Relaxed structures: VSn3S8

A uniaxial stress strained VSn3S8 along [100]. Positive strain is tensile. Indices refer to the conventional cell of the ordered crystal (P2/m). On the hexagonal axes of the simpler crystal in which V and Sn aren't told apart, [100] is of the type <10-10>. The atoms and the rest of the lattice relaxed, so that the only stress is the imposed one.

VSn3S8 (P2/m), -1.5% uniaxial strain along [100], spin-polarized, relaxed in PBE+D3(BJ) (VASP):
{"group": "P2/m", "cell": {"a": 6.208, "b": 3.579, "c": 11.323, "beta": 90.08}, "sites": [["S", "2m", 0.333, 0, 0.8671], ["S", "2m", 0.3521, 0, 0.3796], ["S", "2n", 0.1672, 0.5, 0.1335], ["S", "2n", 0.1961, 0.5, 0.624], ["Sn", "1a", 0, 0, 0], ["Sn", "1c", 0, 0, 0.5], ["Sn", "1e", 0.5, 0.5, 0], ["V", "1h", 0.5, 0.5, 0.5]]}

VSn3S8 (P2/m), -0.75% uniaxial strain along [100], spin-polarized, relaxed in PBE+D3(BJ) (VASP):
{"group": "P2/m", "cell": {"a": 6.255, "b": 3.573, "c": 11.286, "beta": 90.07}, "sites": [["S", "2m", 0.3331, 0, 0.133], ["S", "2m", 0.3523, 0, 0.6203], ["S", "2n", 0.167, 0.5, 0.8664], ["S", "2n", 0.1962, 0.5, 0.3761], ["Sn", "1a", 0, 0, 0], ["Sn", "1c", 0, 0, 0.5], ["Sn", "1e", 0.5, 0.5, 0], ["V", "1h", 0.5, 0.5, 0.5]]}

VSn3S8 (P2/m), +0.75% uniaxial strain along [100], spin-polarized, relaxed in PBE+D3(BJ) (VASP):
{"group": "P2/m", "cell": {"a": 6.349, "b": 3.563, "c": 11.199, "beta": 90.31}, "sites": [["S", "2m", 0.3335, 0, 0.1333], ["S", "2m", 0.3527, 0, 0.6203], ["S", "2n", 0.1666, 0.5, 0.866], ["S", "2n", 0.1963, 0.5, 0.3761], ["Sn", "1a", 0, 0, 0], ["Sn", "1c", 0, 0, 0.5], ["Sn", "1e", 0.5, 0.5, 0], ["V", "1h", 0.5, 0.5, 0.5]]}

VSn3S8 (P2/m), +1.5% uniaxial strain along [100], spin-polarized, relaxed in PBE+D3(BJ) (VASP):
{"group": "P2/m", "cell": {"a": 6.397, "b": 3.559, "c": 11.151, "beta": 90.42}, "sites": [["S", "2m", 0.3336, 0, 0.1335], ["S", "2m", 0.3529, 0, 0.6204], ["S", "2n", 0.1664, 0.5, 0.8657], ["S", "2n", 0.1965, 0.5, 0.3761], ["Sn", "1a", 0, 0, 0], ["Sn", "1c", 0, 0, 0.5], ["Sn", "1e", 0.5, 0.5, 0], ["V", "1h", 0.5, 0.5, 0.5]]}

VSn3S8 (P2/m), +1.5% uniaxial strain along [100], other dimensions held, spin-polarized, relaxed in PBE+D3(BJ) (VASP):
{"group": "P2/m", "cell": {"a": 6.397, "b": 3.568, "c": 11.244, "beta": 90.21}, "sites": [["S", "2m", 0.3331, 0, 0.1324], ["S", "2m", 0.3524, 0, 0.6194], ["S", "2n", 0.1669, 0.5, 0.8669], ["S", "2n", 0.197, 0.5, 0.3772], ["Sn", "1a", 0, 0, 0], ["Sn", "1c", 0, 0, 0.5], ["Sn", "1e", 0.5, 0.5, 0], ["V", "1h", 0.5, 0.5, 0.5]]}
